Relaxed structures: Ge2Bi2Se5

In Ge2Bi2Se5, every Bi atom was replaced by Sc, Ga, In or Sb. Each began in the structure of Ge2Bi2Se5, and the atoms and the lattice relaxed within its symmetry.

Ge2Bi2Se5 (R3m), relaxed in rVV10 (our DFT code):
{"group": "R3m", "cell": {"a": 4.11, "c": 51.77}, "sites": [["Bi", "3a", 0, 0, 0.0015], ["Bi", "3a", 0, 0, 0.4126], ["Ge", "3a", 0, 0, 0.1904], ["Ge", "3a", 0, 0, 0.5926], ["Se", "3a", 0, 0, 0.1106], ["Se", "3a", 0, 0, 0.3022], ["Se", "3a", 0, 0, 0.4991], ["Se", "3a", 0, 0, 0.7057], ["Se", "3a", 0, 0, 0.9009]]}

Ge2Sc2Se5 (R3m), relaxed in r2SCAN+rVV10 (our DFT code):
{"group": "R3m", "cell": {"a": 3.81, "c": 51.538}, "sites": [["Ge", "3a", 0, 0, 0.405], ["Ge", "3a", 0, 0, 0.8119], ["Sc", "3a", 0, 0, 0.5918], ["Sc", "3a", 0, 0, 0.9933], ["Se", "3a", 0, 0, 0.0982], ["Se", "3a", 0, 0, 0.2932], ["Se", "3a", 0, 0, 0.5044], ["Se", "3a", 0, 0, 0.6877], ["Se", "3a", 0, 0, 0.8987]]}

Ge2Ga2Se5 (R3m), unstable to distortion according to a learned potential, relaxed in r2SCAN+rVV10 (our DFT code):
{"group": "R3m", "cell": {"a": 3.742, "c": 49.914}, "sites": [["Ga", "3a", 0, 0, 0.5924], ["Ga", "3a", 0, 0, 0.9947], ["Ge", "3a", 0, 0, 0.4001], ["Ge", "3a", 0, 0, 0.8116], ["Se", "3a", 0, 0, 0.0946], ["Se", "3a", 0, 0, 0.2957], ["Se", "3a", 0, 0, 0.5056], ["Se", "3a", 0, 0, 0.6881], ["Se", "3a", 0, 0, 0.9015]]}

Ge2Sb2Se5 (R3m), relaxed in rVV10 (our DFT code):
{"group": "R3m", "cell": {"a": 4.049, "c": 51.465}, "sites": [["Ge", "3a", 0, 0, 0.19], ["Ge", "3a", 0, 0, 0.5937], ["Sb", "3a", 0, 0, 0.0026], ["Sb", "3a", 0, 0, 0.4115], ["Se", "3a", 0, 0, 0.1088], ["Se", "3a", 0, 0, 0.304], ["Se", "3a", 0, 0, 0.498], ["Se", "3a", 0, 0, 0.7057], ["Se", "3a", 0, 0, 0.9014]]}

Ge2Sb2Se5 (R3m), relaxed in r2SCAN+rVV10 (our DFT code):
{"group": "R3m", "cell": {"a": 3.951, "c": 51.011}, "sites": [["Ge", "3a", 0, 0, 0.406], ["Ge", "3a", 0, 0, 0.8088], ["Sb", "3a", 0, 0, 0.5896], ["Sb", "3a", 0, 0, 0.998], ["Se", "3a", 0, 0, 0.0981], ["Se", "3a", 0, 0, 0.2947], ["Se", "3a", 0, 0, 0.5005], ["Se", "3a", 0, 0, 0.6965], ["Se", "3a", 0, 0, 0.8924]]}

Ge2Sb2Se5 (R3m), relaxed in rev-vdW-DF2 (CP2K):
{"group": "R3m", "cell": {"a": 4.033, "c": 51.091}, "sites": [["Ge", "3a", 0, 0, 0.406], ["Ge", "3a", 0, 0, 0.8094], ["Sb", "3a", 0, 0, 0.5888], ["Sb", "3a", 0, 0, 0.9977], ["Se", "3a", 0, 0, 0.0987], ["Se", "3a", 0, 0, 0.2945], ["Se", "3a", 0, 0, 0.5017], ["Se", "3a", 0, 0, 0.6966], ["Se", "3a", 0, 0, 0.8911]]}
